Relaxed structures: W3MoS8

One point defect at a time was put into W3MoS8: S vacancy (site 3 of 4); S-on-W antisite (site 1 of 3); W vacancy (site 2 of 3). The perfect cell has 24 atoms. Its lattice was held, and the atoms relaxed.

A neutral S vacancy (site 3 of 4) in W3MoS8 (Pmm2), 24-atom cell, relaxed in r2SCAN+D3(BJ) (VASP):
23
Lattice="6.3383 0 0 -3.1691 0 -5.4896 0 12.3749 0" pbc="T T T"
S 0.008 1.563 -4.57
S 3.161 1.563 -4.57
W 0 6.174 -4.581
W 3.169 6.174 -4.581
S -0.027 10.838 -4.59
S 3.196 10.838 -4.59
W 1.585 0.01 -3.66
S -1.585 4.619 -3.659
S 1.585 4.619 -3.662
S -1.585 7.731 -3.663
S 1.585 7.73 -3.662
W -1.585 0.007 -3.611
S 1.585 1.564 -1.839
Mo 1.585 6.174 -1.824
Mo 4.754 6.178 -1.824
S 1.585 10.838 -1.798
S 4.754 10.805 -1.83
W -0.042 0.007 -0.939
W 3.211 0.007 -0.939
S -0.003 4.616 -0.914
S 3.172 4.616 -0.914
S 0.001 7.734 -0.912
S 3.168 7.734 -0.912

A neutral S vacancy (site 3 of 4) in W3MoS8 (Pmm2), 24-atom cell, relaxed in PBE+D3(BJ) (VASP):
23
Lattice="6.3037 0 0 -3.1518 0 -5.4618 0 12.1221 0" pbc="T T T"
W 0 6.052 -4.557
W 3.152 6.052 -4.557
S -0.028 10.573 -4.569
S 3.18 10.573 -4.569
S 0.007 1.577 -4.548
S 3.145 1.577 -4.548
W -1.576 0.007 -3.591
W 1.576 0.01 -3.641
S -1.576 4.483 -3.637
S 1.576 4.483 -3.641
S -1.576 7.623 -3.642
S 1.576 7.621 -3.64
S 1.576 1.577 -1.829
Mo 1.576 6.051 -1.815
Mo 4.728 6.056 -1.815
S 4.728 10.534 -1.821
S 1.576 10.573 -1.788
W -0.044 0.007 -0.936
W 3.196 0.007 -0.936
S -0.003 4.483 -0.912
S 3.155 4.483 -0.912
S 0.001 7.623 -0.909
S 3.151 7.623 -0.909

A neutral S-on-W antisite (site 1 of 3) in W3MoS8 (Pmm2), 24-atom cell, relaxed in r2SCAN+D3(BJ) (VASP):
24
Lattice="6.3383 0 0 -3.1691 0 -5.4896 0 12.3749 0" pbc="T T T"
S 0.602 6.192 -4.927
S -0.041 1.565 -4.542
S 3.129 1.568 -4.543
W 3.167 6.192 -4.497
S -0.041 10.82 -4.542
S 3.129 10.817 -4.543
W -1.626 0.005 -3.627
W 1.545 0.005 -3.629
S -1.651 4.646 -3.623
S 1.565 4.63 -3.592
S -1.651 7.739 -3.623
S 1.565 7.755 -3.592
Mo 4.692 6.192 -1.851
S 1.547 1.566 -1.799
S 4.713 1.568 -1.798
Mo 1.545 6.192 -1.806
S 1.547 10.819 -1.799
S 4.713 10.817 -1.798
W -0.041 0.005 -0.883
W 3.131 0.005 -0.883
S -0.029 4.646 -0.888
S 3.104 4.638 -0.921
S -0.029 7.739 -0.888
S 3.104 7.747 -0.921

A neutral S-on-W antisite (site 1 of 3) in W3MoS8 (Pmm2), 24-atom cell, relaxed in PBE+D3(BJ) (VASP):
24
Lattice="6.3037 0 0 -3.1518 0 -5.4618 0 12.1221 0" pbc="T T T"
S 0.583 6.066 -4.893
S -0.04 1.579 -4.52
S 3.113 1.583 -4.52
W 3.15 6.066 -4.479
S 3.113 10.549 -4.52
S -0.04 10.553 -4.52
W -1.616 0.005 -3.61
W 1.539 0.005 -3.612
S -1.626 4.514 -3.61
S 1.553 4.492 -3.571
S -1.626 7.618 -3.61
S 1.553 7.64 -3.571
S 1.54 1.58 -1.791
S 4.689 1.583 -1.79
Mo 1.524 6.066 -1.79
Mo 4.67 6.066 -1.839
S 4.689 10.549 -1.79
S 1.54 10.551 -1.791
W -0.04 0.005 -0.879
W 3.116 0.005 -0.879
S -0.037 4.504 -0.882
S 3.085 4.501 -0.915
S -0.037 7.628 -0.882
S 3.085 7.631 -0.915

A neutral W vacancy (site 2 of 3) in W3MoS8 (Pmm2), 24-atom cell, relaxed in r2SCAN+D3(BJ) (VASP):
{"group": "Amm2", "cell": {"a": 12.375, "b": 6.338, "c": 10.979}, "sites": [["Mo", "2b", 0.5, 0, 0.416], ["Mo", "2b", 0.5, 0, 0.9161], ["S", "4c", 0.1213, 0, 0.9167], ["S", "4c", 0.1263, 0, 0.4145], ["S", "4c", 0.3742, 0, 0.0835], ["S", "4c", 0.3743, 0, 0.5835], ["S", "8f", 0.1262, 0.2467, 0.1678], ["S", "8f", 0.374, 0.2499, 0.8331], ["W", "2a", 0, 0, 0.0921], ["W", "4d", 0, 0.237, 0.3291], ["W", "4e", 0.5, 0.2499, 0.1672]]}
